Relaxed structures: PtSb2

In PtSb2, one Sb atom in 16 was replaced by In or Sn. All runs used one cell of 24 atoms, in which the atoms and the lattice relaxed.

PtSb2 (Pa-3), relaxed in PBEsol (CP2K):
{"group": "Pa-3", "cell": {"a": 6.546}, "sites": [["Pt", "4a", 0, 0, 0], ["Sb", "8c", 0.1256, 0.6256, 0.8744]]}

In substituting for Sb in PtSb2 (Pa-3), 1 in 16, relaxed in PBE (VASP):
{"group": "R3", "cell": {"a": 9.288, "c": 22.62}, "sites": [["In", "3a", 0, 0, 0.6838], ["Pt", "3a", 0, 0, 0.001], ["Pt", "3a", 0, 0, 0.4998], ["Pt", "9b", 0.0003, 0.5004, 0.5008], ["Pt", "9b", 0.0056, 0.5027, 0.9995], ["Sb", "3a", 0, 0, 0.187], ["Sb", "3a", 0, 0, 0.3131], ["Sb", "3a", 0, 0, 0.8113], ["Sb", "9b", 0.0003, 0.2492, 0.938], ["Sb", "9b", 0.0831, 0.6691, 0.7294], ["Sb", "9b", 0.0834, 0.4167, 0.1038], ["Sb", "9b", 0.0848, 0.6671, 0.23]]}

In substituting for Sb in PtSb2 (Pa-3), 1 in 16, relaxed in PBEsol (CP2K):
{"group": "R3", "cell": {"a": 9.274, "c": 22.627}, "sites": [["In", "3a", 0, 0, 0.683], ["Pt", "3a", 0, 0, 0.001], ["Pt", "3a", 0, 0, 0.4998], ["Pt", "9b", 0.0004, 0.5005, 0.5008], ["Pt", "9b", 0.0039, 0.5016, 0.9997], ["Sb", "3a", 0, 0, 0.1871], ["Sb", "3a", 0, 0, 0.3134], ["Sb", "3a", 0, 0, 0.8104], ["Sb", "9b", 0.0001, 0.2502, 0.4372], ["Sb", "9b", 0.0008, 0.2493, 0.9381], ["Sb", "9b", 0.0835, 0.6702, 0.7294], ["Sb", "9b", 0.0852, 0.6675, 0.23]]}

Sn substituting for Sb in PtSb2 (Pa-3), 1 in 16, relaxed in PBE (VASP):
{"group": "R3", "cell": {"a": 9.273, "c": 22.632}, "sites": [["Pt", "3a", 0, 0, 0.0004], ["Pt", "3a", 0, 0, 0.4997], ["Pt", "9b", 0.0016, 0.501, 0.9997], ["Pt", "9b", 0.1667, 0.8332, 0.8338], ["Sb", "3a", 0, 0, 0.1875], ["Sb", "3a", 0, 0, 0.313], ["Sb", "3a", 0, 0, 0.8121], ["Sb", "9b", 0.0001, 0.2501, 0.9379], ["Sb", "9b", 0.0005, 0.2507, 0.4371], ["Sb", "9b", 0.083, 0.6681, 0.7292], ["Sb", "9b", 0.0842, 0.6672, 0.2295], ["Sn", "3a", 0, 0, 0.686]]}

Sn substituting for Sb in PtSb2 (Pa-3), 1 in 16, relaxed in PBEsol (CP2K):
{"group": "R3", "cell": {"a": 9.27, "c": 22.634}, "sites": [["Pt", "3a", 0, 0, 0.0004], ["Pt", "3a", 0, 0, 0.4998], ["Pt", "9b", 0.0016, 0.5009, 0.9997], ["Pt", "9b", 0.1667, 0.8332, 0.8338], ["Sb", "3a", 0, 0, 0.1873], ["Sb", "3a", 0, 0, 0.3132], ["Sb", "3a", 0, 0, 0.8122], ["Sb", "9b", 0.0005, 0.2502, 0.9379], ["Sb", "9b", 0.0009, 0.2509, 0.4372], ["Sb", "9b", 0.0833, 0.6685, 0.7291], ["Sb", "9b", 0.0843, 0.6676, 0.2294], ["Sn", "3a", 0, 0, 0.6859]]}
